Relaxed structures: LaHCl2

One point defect at a time was put into LaHCl2: H vacancy; Cl vacancy (site 1 of 2); La interstitial. The perfect cell has 28 atoms. Its lattice was held, and the atoms relaxed.

LaHCl2 (R3m), relaxed in r2SCAN+D3(BJ):
{"group": "R3m", "cell": {"a": 4.037, "c": 19.319}, "sites": [["Cl", "3a", 0, 0, 0.2415], ["Cl", "3a", 0, 0, 0.4251], ["H", "3a", 0, 0, 0.6666], ["La", "3a", 0, 0, 0.0001]]}

LaHCl2 (R3m), relaxed in r2SCAN+D3(BJ)-ATM:
{"group": "R3m", "cell": {"a": 4.04, "c": 19.431}, "sites": [["Cl", "3a", 0, 0, 0.242], ["Cl", "3a", 0, 0, 0.4247], ["H", "3a", 0, 0, 0.6666], ["La", "3a", 0, 0, 0.0001]]}

A neutral H vacancy in LaHCl2 (R3m), 28-atom cell, spin-polarized, relaxed in r2SCAN+D3(BJ):
{"group": "R3", "cell": {"a": 10.682, "c": 19.319}, "sites": [["Cl", "3a", 0, 0, 0.1465], ["Cl", "3a", 0, 0, 0.33], ["Cl", "9b", 0.0466, 0.234, 0.996], ["Cl", "9b", 0.047, 0.2345, 0.8135], ["Cl", "9b", 0.1439, 0.7154, 0.3302], ["Cl", "9b", 0.1439, 0.7157, 0.146], ["H", "9b", 0.0475, 0.2378, 0.5714], ["H", "9b", 0.1431, 0.7135, 0.9049], ["La", "3a", 0, 0, 0.5713], ["La", "9b", 0.0468, 0.2381, 0.2381], ["La", "9b", 0.1413, 0.7145, 0.5713]]}

A neutral H vacancy in LaHCl2 (R3m), 28-atom cell, spin-polarized, relaxed in rVV10:
{"group": "R3", "cell": {"a": 10.772, "c": 19.018}, "sites": [["Cl", "3a", 0, 0, 0.0467], ["Cl", "3a", 0, 0, 0.8586], ["Cl", "9b", 0.0463, 0.2329, 0.7125], ["Cl", "9b", 0.0468, 0.2336, 0.5257], ["Cl", "9b", 0.1442, 0.7163, 0.8578], ["Cl", "9b", 0.1443, 0.7158, 0.0469], ["H", "9b", 0.0474, 0.2376, 0.2856], ["H", "9b", 0.1431, 0.7132, 0.6193], ["La", "3a", 0, 0, 0.2854], ["La", "9b", 0.0465, 0.2381, 0.9524], ["La", "9b", 0.1406, 0.7146, 0.2856]]}

A neutral H vacancy in LaHCl2 (R3m), 28-atom cell, spin-polarized, relaxed in r2SCAN+D3(BJ)-ATM:
{"group": "R3", "cell": {"a": 10.689, "c": 19.431}, "sites": [["Cl", "3a", 0, 0, 0.6705], ["Cl", "3a", 0, 0, 0.853], ["Cl", "9b", 0.0487, 0.8105, 0.337], ["Cl", "9b", 0.049, 0.8105, 0.5202], ["Cl", "9b", 0.1458, 0.4322, 0.8526], ["Cl", "9b", 0.1459, 0.4326, 0.6711], ["H", "9b", 0.0468, 0.8098, 0.7618], ["H", "9b", 0.143, 0.4289, 0.0953], ["La", "3a", 0, 0, 0.4287], ["La", "9b", 0.0478, 0.808, 0.0953], ["La", "9b", 0.1421, 0.4286, 0.4285]]}

A neutral Cl vacancy (site 1 of 2) in LaHCl2 (R3m), 28-atom cell, spin-polarized, relaxed in r2SCAN+D3(BJ):
{"group": "R3", "cell": {"a": 10.682, "c": 19.319}, "sites": [["Cl", "3a", 0, 0, 0.1885], ["Cl", "9b", 0.0464, 0.2402, 0.6698], ["Cl", "9b", 0.0482, 0.2344, 0.854], ["Cl", "9b", 0.1393, 0.7129, 0.1882], ["Cl", "9b", 0.1462, 0.7164, 0.0044], ["H", "3a", 0, 0, 0.7595], ["H", "9b", 0.0487, 0.2383, 0.4304], ["H", "9b", 0.1456, 0.7135, 0.7576], ["La", "3a", 0, 0, 0.4308], ["La", "9b", 0.0475, 0.238, 0.0973], ["La", "9b", 0.142, 0.7136, 0.4272]]}

A neutral Cl vacancy (site 1 of 2) in LaHCl2 (R3m), 28-atom cell, spin-polarized, relaxed in rVV10:
{"group": "R3", "cell": {"a": 10.772, "c": 19.018}, "sites": [["Cl", "3a", 0, 0, 0.4757], ["Cl", "9b", 0.0457, 0.2402, 0.953], ["Cl", "9b", 0.0482, 0.2337, 0.1422], ["Cl", "9b", 0.1386, 0.7128, 0.4765], ["Cl", "9b", 0.1472, 0.7166, 0.2879], ["H", "3a", 0, 0, 0.0447], ["H", "9b", 0.049, 0.2384, 0.7166], ["H", "9b", 0.1462, 0.7134, 0.0424], ["La", "3a", 0, 0, 0.717], ["La", "9b", 0.0475, 0.2387, 0.3831], ["La", "9b", 0.1417, 0.7132, 0.7126]]}

A neutral Cl vacancy (site 1 of 2) in LaHCl2 (R3m), 28-atom cell, spin-polarized, relaxed in r2SCAN+D3(BJ)-ATM:
{"group": "R3", "cell": {"a": 10.689, "c": 19.431}, "sites": [["Cl", "3a", 0, 0, 0.8119], ["Cl", "9b", 0.0462, 0.806, 0.4789], ["Cl", "9b", 0.0498, 0.8128, 0.6618], ["Cl", "9b", 0.1395, 0.4264, 0.9963], ["Cl", "9b", 0.147, 0.4322, 0.8131], ["H", "3a", 0, 0, 0.2405], ["H", "9b", 0.0469, 0.8123, 0.9089], ["H", "9b", 0.1438, 0.4284, 0.2363], ["La", "3a", 0, 0, 0.5693], ["La", "9b", 0.0469, 0.8086, 0.2394], ["La", "9b", 0.1428, 0.4286, 0.5693]]}

A neutral La interstitial in LaHCl2 (R3m), 28-atom cell, spin-polarized, relaxed in r2SCAN+D3(BJ):
{"group": "R3", "cell": {"a": 10.682, "c": 19.319}, "sites": [["Cl", "3a", 0, 0, 0.2948], ["Cl", "3a", 0, 0, 0.48], ["Cl", "9b", 0.0448, 0.2243, 0.1357], ["Cl", "9b", 0.0547, 0.2687, 0.9519], ["Cl", "9b", 0.1326, 0.7135, 0.4767], ["Cl", "9b", 0.1429, 0.7237, 0.2883], ["H", "3a", 0, 0, 0.0229], ["H", "9b", 0.0471, 0.2373, 0.717], ["H", "9b", 0.1431, 0.713, 0.052], ["La", "3a", 0, 0, 0.7091], ["La", "3a", 0, 0, 0.893], ["La", "9b", 0.0466, 0.2358, 0.3869], ["La", "9b", 0.1414, 0.7142, 0.7076]]}

A neutral La interstitial in LaHCl2 (R3m), 28-atom cell, spin-polarized, relaxed in rVV10:
{"group": "R3", "cell": {"a": 10.772, "c": 19.018}, "sites": [["Cl", "3a", 0, 0, 0.4353], ["Cl", "3a", 0, 0, 0.6257], ["Cl", "9b", 0.0444, 0.2248, 0.2818], ["Cl", "9b", 0.0542, 0.2674, 0.0933], ["Cl", "9b", 0.1321, 0.7141, 0.621], ["Cl", "9b", 0.1393, 0.7238, 0.4278], ["H", "3a", 0, 0, 0.1661], ["H", "9b", 0.0468, 0.2363, 0.8594], ["H", "9b", 0.1433, 0.7132, 0.1955], ["La", "3a", 0, 0, 0.0343], ["La", "3a", 0, 0, 0.8466], ["La", "9b", 0.0464, 0.2355, 0.5298], ["La", "9b", 0.1406, 0.7141, 0.8524]]}

A neutral La interstitial in LaHCl2 (R3m), 28-atom cell, spin-polarized, relaxed in r2SCAN+D3(BJ)-ATM:
{"group": "R3", "cell": {"a": 10.689, "c": 19.431}, "sites": [["Cl", "3a", 0, 0, 0.5207], ["Cl", "3a", 0, 0, 0.7047], ["Cl", "9b", 0.047, 0.7998, 0.1902], ["Cl", "9b", 0.0568, 0.8099, 0.3778], ["Cl", "9b", 0.1194, 0.3981, 0.7144], ["Cl", "9b", 0.1538, 0.4424, 0.5315], ["H", "3a", 0, 0, 0.9774], ["H", "9b", 0.0463, 0.8096, 0.6148], ["H", "9b", 0.1431, 0.4293, 0.9497], ["La", "3a", 0, 0, 0.1068], ["La", "3a", 0, 0, 0.2903], ["La", "9b", 0.0475, 0.8081, 0.9591], ["La", "9b", 0.144, 0.4308, 0.2799]]}
